Relaxed structures: In2Ga2S3Te

In In2Ga2S3Te, one In atom in 8 (6-fold site) was replaced by Mg, Hg or Pb. All runs used one cell of 32 atoms, in which the atoms and the lattice relaxed.

In2Ga2S3Te (Pm), relaxed in PBEsol:
{"group": "Pm", "cell": {"a": 4.602, "b": 3.891, "c": 10.453, "beta": 91.21}, "sites": [["Ga", "1a", 0.8693, 0, 0.1384], ["Ga", "1b", 0.3782, 0.5, 0.3677], ["In", "1a", 0.0208, 0, 0.8927], ["In", "1b", 0.6312, 0.5, 0.5951], ["S", "1a", 0.0781, 0, 0.3423], ["S", "1a", 0.9778, 0, 0.6447], ["S", "1b", 0.5679, 0.5, 0.1646], ["Te", "1b", 0.4768, 0.5, 0.8545]]}

In2Ga2S3Te (Pm), relaxed in r2SCAN+rVV10:
{"group": "Pm", "cell": {"a": 4.673, "b": 3.901, "c": 10.479, "beta": 91.21}, "sites": [["Ga", "1a", 0.8705, 0, 0.1379], ["Ga", "1b", 0.3793, 0.5, 0.3676], ["In", "1a", 0.0246, 0, 0.8931], ["In", "1b", 0.6263, 0.5, 0.5952], ["S", "1a", 0.0877, 0, 0.3389], ["S", "1a", 0.9645, 0, 0.646], ["S", "1b", 0.5789, 0.5, 0.168], ["Te", "1b", 0.4682, 0.5, 0.8532]]}

Mg substituting for In (6-fold site) in In2Ga2S3Te (Pm), 1 in 8, relaxed in r2SCAN:
32
Lattice="4.9476 -7.6088 0.073 4.9476 7.6088 0.073 -4.791 0 10.4148" pbc="T T T"
Ga 5.457 0 1.403
Ga 0.64 0 1.485
Ga 5.635 -3.8 1.583
Ga 5.635 3.8 1.583
S 2.031 -1.887 1.834
S 2.031 1.887 1.834
S 6.968 -1.915 1.917
S 6.968 1.915 1.917
S -0.511 0 3.491
S 4.49 -3.801 3.608
S 4.51 0 3.61
S 4.49 3.801 3.608
Ga 3.074 -5.689 3.883
Ga 3.133 -1.882 3.891
Ga 3.133 1.882 3.891
Ga 3.074 5.689 3.883
In 1.942 -1.912 6.234
In 1.942 1.912 6.234
In 1.962 -5.707 6.287
In 1.962 5.707 6.287
S 0.384 0 6.714
S 0.356 -3.811 6.847
S 0.356 3.811 6.847
S 5.295 0 6.913
Te -2.078 -1.799 8.899
Te -2.078 1.799 8.899
Te 2.801 -1.931 8.962
Te 2.801 1.931 8.962
Mg 0.234 0 9.156
In 0.043 -3.753 9.418
In 0.043 3.753 9.418
In 4.945 0 9.472

Mg substituting for In (6-fold site) in In2Ga2S3Te (Pm), 1 in 8, relaxed in PBEsol:
32
Lattice="4.7138 -7.5416 0.0677 4.7138 7.5416 0.0677 -4.5756 0 10.4138" pbc="T T T"
Ga 5.199 0 1.408
Ga 0.636 0 1.489
Ga 5.388 -3.762 1.587
Ga 5.388 3.762 1.587
S 2.074 -1.875 1.768
S 6.775 -1.89 1.837
S 2.074 1.875 1.768
S 6.775 1.89 1.837
S -0.349 0 3.57
S 4.402 -3.763 3.686
S 4.431 0 3.675
S 4.402 3.763 3.686
Ga 2.957 -5.641 3.882
Ga 3.007 -1.858 3.903
Ga 3.007 1.858 3.903
Ga 2.957 5.641 3.882
In 1.797 -5.65 6.245
In 1.759 -1.882 6.212
In 1.759 1.882 6.212
In 1.797 5.65 6.245
S 0.155 0 6.715
S 0.166 -3.774 6.818
S 0.166 3.774 6.818
S 4.888 0 6.87
Te -2.11 -1.839 8.896
Te -2.11 1.839 8.896
Te 2.563 -1.878 8.954
Te 2.563 1.878 8.954
Mg 0.156 0 9.181
In 0.086 -3.762 9.421
In 0.086 3.762 9.421
In 4.79 0 9.462

Mg substituting for In (6-fold site) in In2Ga2S3Te (Pm), 1 in 8, relaxed in r2SCAN+rVV10:
32
Lattice="4.77 -7.5728 0.0642 4.77 7.5728 0.0642 -4.638 0 10.4496" pbc="T T T"
Ga 5.259 0 1.4
Ga 0.633 0 1.493
Ga 5.444 -3.78 1.583
Ga 5.444 3.78 1.583
S 2.046 -1.881 1.807
S 2.046 1.881 1.807
S 6.807 -1.903 1.873
S 6.807 1.903 1.873
S -0.402 0 3.55
S 4.41 -3.781 3.659
S 4.437 0 3.651
S 4.41 3.781 3.659
Ga 2.983 -5.664 3.895
Ga 3.036 -1.868 3.912
Ga 3.036 1.868 3.912
Ga 2.983 5.664 3.895
In 1.802 -1.894 6.228
In 1.802 1.894 6.228
In 1.833 -5.675 6.268
In 1.833 5.675 6.268
S 0.22 0 6.737
S 0.217 -3.79 6.847
S 0.217 3.79 6.847
S 4.991 0 6.901
Te -2.105 -1.834 8.918
Te -2.105 1.834 8.918
Te 2.616 -1.895 8.971
Te 2.616 1.895 8.971
Mg 0.165 0 9.201
In 0.066 -3.768 9.45
In 0.066 3.768 9.45
In 4.819 0 9.492

Hg substituting for In (6-fold site) in In2Ga2S3Te (Pm), 1 in 8, relaxed in r2SCAN:
32
Lattice="5.1938 -7.585 0.0842 5.1938 7.585 0.0842 -5.0077 0 10.2631" pbc="T T T"
Ga 0.614 0 1.436
Ga 5.857 -3.758 1.51
Ga 5.857 3.758 1.51
Ga 5.909 0 1.563
S 1.985 -1.904 1.82
S 1.985 1.904 1.82
S 7.246 -1.896 1.953
S 7.246 1.896 1.953
S -0.586 0 3.449
S 4.601 -3.778 3.484
S 4.577 0 3.458
S 4.601 3.778 3.484
Ga 3.217 -1.901 3.798
Ga 3.217 1.901 3.798
Ga 3.238 -5.68 3.864
Ga 3.238 5.68 3.864
In 2.067 -5.68 6.228
In 2.158 -1.877 6.204
In 2.158 1.877 6.204
In 2.067 5.68 6.228
S 0.504 -3.729 6.692
S 0.504 3.729 6.692
S 0.589 0 6.787
S 5.63 0 6.764
Te -2.176 -1.744 8.771
Te -2.176 1.744 8.771
Te 3.152 -2.018 8.863
Te 3.152 2.018 8.863
In 0.028 -3.627 9.206
In 0.028 3.627 9.206
In 5.151 0 9.303
Hg 0.443 0 9.355

Hg substituting for In (6-fold site) in In2Ga2S3Te (Pm), 1 in 8, relaxed in PBEsol (doubtful: it relaxed to a cell whose proportions differ from the given one's by over 8%):
32
Lattice="4.7859 -7.5314 0.0699 4.7859 7.5314 0.0699 -4.6442 0 10.3651" pbc="T T T"
Ga 5.422 -3.734 1.532
Ga 0.607 0 1.478
Ga 5.473 0 1.523
Ga 5.422 3.734 1.532
S 2.04 -1.889 1.749
S 2.04 1.889 1.749
S 6.889 -1.881 1.838
S 6.889 1.881 1.838
S 4.428 -3.748 3.633
S -0.35 0 3.601
S 4.434 0 3.596
S 4.428 3.748 3.633
Ga 3.017 -5.641 3.895
Ga 3.006 -1.871 3.858
Ga 3.006 1.871 3.858
Ga 3.017 5.641 3.895
In 1.778 -5.628 6.211
In 1.838 -1.841 6.209
In 1.838 1.841 6.209
In 1.778 5.628 6.211
S 0.193 -3.701 6.713
S 0.193 3.701 6.713
S 0.227 0 6.846
S 4.948 0 6.784
Te -2.213 -1.858 8.847
Te -2.213 1.858 8.847
Te 2.713 -1.949 8.913
Te 2.713 1.949 8.913
In 0.127 -3.726 9.304
In 0.127 3.726 9.304
In 4.848 0 9.394
Hg 0.177 0 9.453

Hg substituting for In (6-fold site) in In2Ga2S3Te (Pm), 1 in 8, relaxed in r2SCAN+rVV10 (doubtful: it relaxed to a cell whose proportions differ from the given one's by over 8%):
32
Lattice="4.8441 -7.5601 0.0705 4.8441 7.5601 0.0705 -4.6997 0 10.3986" pbc="T T T"
Ga 5.482 -3.747 1.533
Ga 0.609 0 1.476
Ga 5.537 0 1.548
Ga 5.482 3.747 1.533
S 2.019 -1.898 1.787
S 2.019 1.898 1.787
S 6.926 -1.887 1.878
S 6.926 1.887 1.878
S 4.439 -3.762 3.609
S -0.393 0 3.58
S 4.437 0 3.58
S 4.439 3.762 3.609
Ga 3.051 -5.663 3.91
Ga 3.032 -1.881 3.871
Ga 3.032 1.881 3.871
Ga 3.051 5.663 3.91
In 1.814 -5.648 6.229
In 1.88 -1.844 6.234
In 1.88 1.844 6.234
In 1.814 5.648 6.229
S 0.245 -3.708 6.741
S 0.245 3.708 6.741
S 5.055 0 6.807
S 0.284 0 6.882
Te 2.793 -1.962 8.931
Te -2.222 -1.866 8.859
Te -2.222 1.866 8.859
Te 2.793 1.962 8.931
In 0.133 -3.729 9.33
In 0.133 3.729 9.33
In 4.911 0 9.42
Hg 0.191 0 9.515

Pb substituting for In (6-fold site) in In2Ga2S3Te (Pm), 1 in 8, spin-polarized, relaxed in r2SCAN:
32
Lattice="4.9285 -7.839 0.0491 4.9285 7.839 0.0491 -4.8285 0 10.4786" pbc="T T T"
Ga 0.636 0 1.437
Ga 5.553 -3.93 1.503
Ga 5.553 3.93 1.503
Ga 5.496 0 1.724
S 1.973 -1.957 1.839
S 1.973 1.957 1.839
S 6.863 -1.964 1.914
S 6.863 1.964 1.914
S -0.553 0 3.439
S 4.415 -3.93 3.544
S 4.415 3.93 3.544
S 4.358 0 3.719
Ga 3.067 -5.872 3.888
Ga 3.042 -2.003 3.899
Ga 3.042 2.003 3.899
Ga 3.067 5.872 3.888
In 1.974 -5.875 6.31
In 1.954 -1.984 6.291
In 1.954 1.984 6.291
In 1.974 5.875 6.31
S 0.399 0 6.578
S 0.389 -3.925 6.824
S 0.389 3.925 6.824
S 5.349 0 6.894
Te -2.118 -1.975 8.957
Te 2.843 -1.964 8.987
Te -2.118 1.975 8.957
Te 2.843 1.964 8.987
Pb 0.071 0 9.33
In -0.047 -3.914 9.381
In 4.884 0 9.431
In -0.047 3.914 9.381

Pb substituting for In (6-fold site) in In2Ga2S3Te (Pm), 1 in 8, spin-polarized, relaxed in PBEsol (doubtful: it relaxed to a cell whose proportions differ from the given one's by over 8%):
32
Lattice="4.554 -7.7905 0.0468 4.554 7.7905 0.0468 -4.4671 0 10.5442" pbc="T T T"
Ga 5.146 -3.899 1.537
Ga 0.605 0 1.47
Ga 5.146 3.899 1.537
Ga 5.166 0 1.708
S 6.565 -1.955 1.831
S 2.017 -1.948 1.762
S 2.017 1.948 1.762
S 6.565 1.955 1.831
S -0.299 0 3.611
S 4.27 -3.89 3.697
S 4.27 3.89 3.697
S 4.225 0 3.804
Ga 2.887 -5.831 3.929
Ga 2.848 -1.971 3.929
Ga 2.848 1.971 3.929
Ga 2.887 5.831 3.929
In 1.702 -5.838 6.285
In 1.681 -1.956 6.284
In 1.681 1.956 6.284
In 1.702 5.838 6.285
S 0.095 0 6.677
S 0.11 -3.899 6.813
S 0.11 3.899 6.813
S 4.686 0 6.877
Te -2.152 -1.99 8.991
Te 2.467 -1.964 9.022
Te -2.152 1.99 8.991
Te 2.467 1.964 9.022
In 0.036 -3.875 9.456
Pb 0.031 0 9.486
In 4.588 0 9.498
In 0.036 3.875 9.456

Pb substituting for In (6-fold site) in In2Ga2S3Te (Pm), 1 in 8, spin-polarized, relaxed in r2SCAN+rVV10:
32
Lattice="4.6554 -7.8068 0.0482 4.6554 7.8068 0.0482 -4.5638 0 10.5638" pbc="T T T"
Ga 5.257 -3.906 1.525
Ga 0.617 0 1.461
Ga 5.257 3.906 1.525
Ga 5.267 0 1.732
S 1.993 -1.952 1.805
S 1.993 1.952 1.805
S 6.636 -1.955 1.878
S 6.636 1.955 1.878
S 4.295 -3.903 3.646
S -0.377 0 3.558
S 4.295 3.903 3.646
S 4.251 0 3.782
Ga 2.935 -5.847 3.94
Ga 2.897 -1.981 3.939
Ga 2.897 1.981 3.939
Ga 2.935 5.847 3.94
In 1.776 -5.849 6.316
In 1.769 -1.961 6.312
In 1.769 1.961 6.312
In 1.776 5.849 6.316
S 0.192 0 6.683
S 0.198 -3.897 6.843
S 0.198 3.897 6.843
S 4.873 0 6.918
Te -2.15 -1.988 9.006
Te 2.58 -1.967 9.042
Te -2.15 1.988 9.006
Te 2.58 1.967 9.042
In 0.023 -3.889 9.466
Pb 0.042 0 9.475
In 4.67 0 9.521
In 0.023 3.889 9.466
